Relaxed structures: HfTi2GeO8

In HfTi2GeO8, one O atom in 32 (next to 1 Hf and 2 Ti) was replaced by F or P. All runs used one cell of 48 atoms, in which the atoms and the lattice relaxed.

F substituting for O (next to 1 Hf and 2 Ti) in HfTi2GeO8 (Immm), 1 in 32, spin-polarized, relaxed in r2SCAN:
{"group": "Fmm2", "cell": {"a": 12.08, "b": 12.937, "c": 13.178}, "sites": [["F", "4a", 0, 0, 0.4016], ["Ge", "8c", 0, 0.2488, 0.4996], ["Ge", "8d", 0.2491, 0, 0.2558], ["Hf", "4a", 0, 0, 0.2419], ["Hf", "4a", 0, 0, 0.745], ["Hf", "8b", 0.25, 0.25, 0.5], ["O", "4a", 0, 0, 0.0936], ["O", "4a", 0, 0, 0.5906], ["O", "4a", 0, 0, 0.9001], ["O", "8b", 0.25, 0.25, 0.1552], ["O", "8b", 0.25, 0.25, 0.3446], ["O", "8c", 0, 0.2489, 0.6519], ["O", "8c", 0, 0.2499, 0.8478], ["O", "8d", 0.2486, 0, 0.402], ["O", "8d", 0.2498, 0, 0.6007], ["O", "16e", 0.1142, 0.1523, 0.9996], ["O", "16e", 0.1148, 0.1501, 0.4985], ["O", "16e", 0.1344, 0.0982, 0.2518], ["O", "16e", 0.1359, 0.0981, 0.7504], ["Ti", "8d", 0.1201, 0, 0.9953], ["Ti", "8d", 0.1347, 0, 0.5093], ["Ti", "16e", 0.1263, 0.2495, 0.7504]]}

F substituting for O (next to 1 Hf and 2 Ti) in HfTi2GeO8 (Immm), 1 in 32, spin-polarized, relaxed in PBEsol:
{"group": "Fmm2", "cell": {"a": 12.063, "b": 12.934, "c": 13.163}, "sites": [["F", "4a", 0, 0, 0.4016], ["Ge", "8c", 0, 0.2489, 0.4996], ["Ge", "8d", 0.2491, 0, 0.2553], ["Hf", "4a", 0, 0, 0.2416], ["Hf", "4a", 0, 0, 0.7448], ["Hf", "8b", 0.25, 0.25, 0.0001], ["O", "4a", 0, 0, 0.0926], ["O", "4a", 0, 0, 0.5905], ["O", "4a", 0, 0, 0.9011], ["O", "8b", 0.25, 0.25, 0.1552], ["O", "8b", 0.25, 0.25, 0.3448], ["O", "8c", 0, 0.2491, 0.6518], ["O", "8c", 0, 0.2496, 0.848], ["O", "8d", 0.2491, 0, 0.1001], ["O", "8d", 0.2493, 0, 0.4028], ["O", "16e", 0.1149, 0.1514, 0.9996], ["O", "16e", 0.1155, 0.1495, 0.4986], ["O", "16e", 0.1338, 0.0985, 0.252], ["O", "16e", 0.1353, 0.0983, 0.7503], ["Ti", "8d", 0.1209, 0, 0.9951], ["Ti", "8d", 0.1347, 0, 0.5093], ["Ti", "16e", 0.1262, 0.2495, 0.7504]]}

F substituting for O (next to 1 Hf and 2 Ti) in HfTi2GeO8 (Immm), 1 in 32, spin-polarized, relaxed in r2SCAN+D3(BJ)-ATM:
{"group": "Fmm2", "cell": {"a": 12.068, "b": 12.911, "c": 13.148}, "sites": [["F", "4a", 0, 0, 0.4017], ["Ge", "8c", 0, 0.2488, 0.4997], ["Ge", "8d", 0.2491, 0, 0.2556], ["Hf", "4a", 0, 0, 0.2421], ["Hf", "4a", 0, 0, 0.7451], ["Hf", "8b", 0.25, 0.25, 0.5], ["O", "4a", 0, 0, 0.0936], ["O", "4a", 0, 0, 0.5906], ["O", "4a", 0, 0, 0.9002], ["O", "8b", 0.25, 0.25, 0.1551], ["O", "8b", 0.25, 0.25, 0.3446], ["O", "8c", 0, 0.2489, 0.6516], ["O", "8c", 0, 0.2499, 0.8479], ["O", "8d", 0.2486, 0, 0.4019], ["O", "8d", 0.25, 0, 0.1009], ["O", "16e", 0.1142, 0.1523, 0.9996], ["O", "16e", 0.1148, 0.15, 0.4985], ["O", "16e", 0.1344, 0.0983, 0.2519], ["O", "16e", 0.1359, 0.0982, 0.7503], ["Ti", "8d", 0.1203, 0, 0.9954], ["Ti", "8d", 0.1347, 0, 0.5093], ["Ti", "16e", 0.1262, 0.2495, 0.7504]]}

F substituting for O (next to 1 Hf and 2 Ti) in HfTi2GeO8 (Immm), 1 in 32, spin-polarized, relaxed in HSE06:
{"group": "Fmm2", "cell": {"a": 12.048, "b": 12.917, "c": 13.202}, "sites": [["F", "4a", 0, 0, 0.4013], ["Ge", "8c", 0, 0.2484, 0.4997], ["Ge", "8d", 0.2492, 0, 0.2585], ["Hf", "4a", 0, 0, 0.2426], ["Hf", "4a", 0, 0, 0.7438], ["Hf", "8b", 0.25, 0.25, 0.0001], ["O", "4a", 0, 0, 0.0948], ["O", "4a", 0, 0, 0.5895], ["O", "4a", 0, 0, 0.8978], ["O", "8b", 0.25, 0.25, 0.1557], ["O", "8b", 0.25, 0.25, 0.3441], ["O", "8c", 0, 0.2484, 0.6532], ["O", "8c", 0, 0.2494, 0.3463], ["O", "8d", 0.2472, 0, 0.4027], ["O", "8d", 0.2475, 0, 0.5991], ["O", "16e", 0.1135, 0.1531, 0.9995], ["O", "16e", 0.1146, 0.1502, 0.4986], ["O", "16e", 0.135, 0.0982, 0.2513], ["O", "16e", 0.1363, 0.0981, 0.7506], ["Ti", "8d", 0.1168, 0, 0.9952], ["Ti", "8d", 0.1355, 0, 0.5095], ["Ti", "16e", 0.1264, 0.2495, 0.7504]]}

P substituting for O (next to 1 Hf and 2 Ti) in HfTi2GeO8 (Immm), 1 in 32, spin-polarized, relaxed in r2SCAN:
48
Lattice="-6.018 -6.4376 0.0088 -6.018 6.4376 0.0088 -6.0078 0 -7.0036" pbc="T T T"
O -13.695 1.97 -6.966
O -10.355 1.978 -6.992
O -13.695 4.472 -6.966
O -10.355 4.465 -6.992
Ti -16.407 0.013 -6.871
Ti -10.389 -0.008 -6.88
Hf -12.028 3.221 -6.945
Ge -9.051 -3.216 -6.671
Ge -8.986 3.221 -6.663
O -15.12 0.01 -5.568
O -12.021 -0.047 -5.62
O -9.102 -0.005 -5.577
O -6.003 0.052 -5.629
P -12.031 -3.216 -4.958
O -9.01 -3.216 -4.868
O -12.035 3.221 -4.937
O -9.055 3.221 -4.86
Ge -12.05 -0.006 -3.819
Ge -6.032 0.011 -3.828
Ti -7.543 -3.216 -3.65
O -7.39 -1.226 -3.586
O -4.677 -1.229 -3.563
O -13.408 1.231 -3.578
O -10.695 1.233 -3.554
Ti -10.536 3.221 -3.634
O -13.406 -1.245 -3.41
O -10.701 -1.248 -3.387
Hf -9.045 -0.001 -3.359
Hf -3.027 0.005 -3.368
O -7.388 1.25 -3.419
O -4.683 1.253 -3.396
Ti -10.531 -3.216 -3.162
Ti -7.553 3.221 -3.195
O -6.032 -3.216 -2.423
O -8.852 -3.216 -2.322
O -9.209 3.221 -2.32
O -6.04 3.221 -2.051
O -9.017 -0.001 -1.277
O -2.999 0.005 -1.286
O -12.051 0.036 -1.089
O -6.033 -0.032 -1.098
Hf -6.016 -3.216 -0.472
O -4.374 -4.454 -0.057
O -4.374 -1.979 -0.057
Ti -7.467 -0.01 -0.059
Ti -1.449 0.015 -0.067
O -7.66 -4.456 -0.027
O -7.66 -1.977 -0.027

P substituting for O (next to 1 Hf and 2 Ti) in HfTi2GeO8 (Immm), 1 in 32, spin-polarized, relaxed in PBEsol:
48
Lattice="-6.0097 -6.4369 0.0095 -6.0097 6.4369 0.0095 -5.9985 0 -6.9634" pbc="T T T"
O -13.672 1.965 -6.927
Hf -12.012 3.221 -6.9
O -13.672 4.477 -6.927
Ti -16.383 0.01 -6.84
Ti -10.374 -0.005 -6.849
Ge -9.042 -3.216 -6.647
Ge -8.971 3.221 -6.64
O -12.004 -0.049 -5.596
O -5.994 0.054 -5.605
O -15.099 0.009 -5.536
O -9.089 -0.004 -5.545
P -12.015 -3.216 -4.924
O -12.018 3.221 -4.9
O -9.009 -3.216 -4.829
O -9.035 3.221 -4.822
Ge -12.032 -0.006 -3.782
Ge -6.022 0.011 -3.791
Ti -7.539 -3.216 -3.621
O -7.385 -1.232 -3.563
O -13.394 1.237 -3.553
Ti -10.514 3.221 -3.605
O -4.663 -1.234 -3.538
O -10.672 1.239 -3.528
O -13.393 -1.253 -3.388
O -10.678 -1.256 -3.366
Hf -9.031 -0.001 -3.353
Hf -3.022 0.005 -3.362
O -7.383 1.258 -3.398
O -4.668 1.261 -3.375
Ti -7.548 3.221 -3.172
Ti -10.51 -3.216 -3.138
O -6.023 -3.216 -2.413
O -8.835 -3.216 -2.278
O -9.199 3.221 -2.276
O -6.032 3.221 -2.042
O -9.004 -0.001 -1.269
O -2.994 0.006 -1.279
O -12.032 0.031 -1.105
O -6.023 -0.027 -1.115
Hf -6.01 -3.216 -0.467
O -4.383 -4.461 -0.054
O -4.383 -1.972 -0.054
Ti -7.451 -0.007 -0.063
Ti -1.441 0.011 -0.073
O -7.637 -4.463 -0.019
O -7.637 -1.969 -0.019
O -4.348 1.973 0.005
O -4.348 4.468 0.005

P substituting for O (next to 1 Hf and 2 Ti) in HfTi2GeO8 (Immm), 1 in 32, spin-polarized, relaxed in r2SCAN+D3(BJ)-ATM:
48
Lattice="-6.0135 -6.4261 0.0087 -6.0135 6.4261 0.0087 -6.0033 0 -6.9673" pbc="T T T"
O -10.349 1.973 -6.959
O -10.349 4.457 -6.959
Ti -16.401 0.013 -6.853
Ti -10.387 -0.008 -6.861
O -13.687 1.966 -6.933
Hf -12.02 3.215 -6.904
O -13.687 4.465 -6.933
Ge -9.045 -3.211 -6.646
Ge -8.98 3.215 -6.638
O -12.014 -0.045 -5.59
O -9.088 -0.004 -5.553
O -6 0.05 -5.599
O -15.102 0.009 -5.544
P -12.023 -3.211 -4.926
O -12.026 3.215 -4.906
O -9.007 -3.211 -4.841
O -9.046 3.215 -4.833
Ge -12.04 -0.006 -3.788
Ge -6.027 0.011 -3.797
Ti -7.539 -3.211 -3.625
O -7.382 -1.227 -3.563
O -13.396 1.232 -3.554
Ti -10.524 3.215 -3.609
O -4.673 -1.229 -3.541
O -10.686 1.234 -3.532
O -13.394 -1.244 -3.387
O -10.691 -1.247 -3.366
Hf -9.037 -0.001 -3.364
Hf -3.024 0.005 -3.373
O -7.381 1.249 -3.396
O -4.678 1.252 -3.375
Ti -7.549 3.215 -3.171
Ti -10.519 -3.211 -3.139
O -6.027 -3.211 -2.409
O -8.843 -3.211 -2.291
O -9.204 3.215 -2.289
O -6.034 3.215 -2.036
O -9.011 -0.001 -1.275
O -2.998 0.005 -1.284
O -12.04 0.036 -1.095
O -6.026 -0.032 -1.104
Hf -6.014 -3.211 -0.464
O -4.373 -4.448 -0.056
O -4.373 -1.973 -0.056
Ti -7.466 -0.009 -0.058
Ti -1.452 0.014 -0.067
O -7.655 -4.45 -0.026
O -7.655 -1.971 -0.026

P substituting for O (next to 1 Hf and 2 Ti) in HfTi2GeO8 (Immm), 1 in 32, spin-polarized, relaxed in HSE06:
48
Lattice="-5.9936 -6.4216 0.0065 -5.9936 6.4216 0.0065 -5.9862 0 -7.0615" pbc="T T T"
O -13.643 1.967 -7.017
O -10.31 1.973 -7.041
Hf -11.98 3.213 -7.022
O -13.643 4.459 -7.017
O -10.31 4.453 -7.041
Ti -16.331 0.015 -6.889
Ti -10.337 -0.01 -6.895
Ge -9.017 -3.208 -6.698
Ge -8.947 3.213 -6.69
O -11.969 -0.046 -5.675
O -5.976 0.051 -5.682
O -15.071 0.011 -5.624
O -9.077 -0.006 -5.63
P -11.984 -3.208 -5.013
O -11.987 3.213 -4.99
O -8.974 -3.208 -4.906
O -9.021 3.213 -4.898
Ge -12.006 -0.009 -3.883
Ge -6.012 0.014 -3.89
Ti -7.509 -3.208 -3.699
Ti -10.505 3.213 -3.686
O -7.365 -1.218 -3.629
O -4.661 -1.221 -3.603
O -13.359 1.223 -3.623
O -10.654 1.225 -3.596
O -13.354 -1.24 -3.459
O -7.36 1.245 -3.465
O -10.663 -1.243 -3.432
O -4.67 1.248 -3.439
Hf -9.013 0 -3.319
Hf -3.019 0.005 -3.325
Ti -10.496 -3.208 -3.213
Ti -7.522 3.213 -3.245
O -6.01 -3.208 -2.46
O -8.82 -3.208 -2.398
O -9.175 3.213 -2.396
O -6.018 3.213 -2.088
O -8.978 0 -1.27
O -2.984 0.005 -1.276
O -12.014 0.034 -1.071
O -6.02 -0.029 -1.078
Hf -5.988 -3.208 -0.495
O -4.352 -4.441 -0.057
O -4.352 -1.976 -0.057
Ti -7.428 -0.012 -0.055
Ti -1.434 0.016 -0.061
O -7.627 -4.44 -0.029
O -7.627 -1.977 -0.029
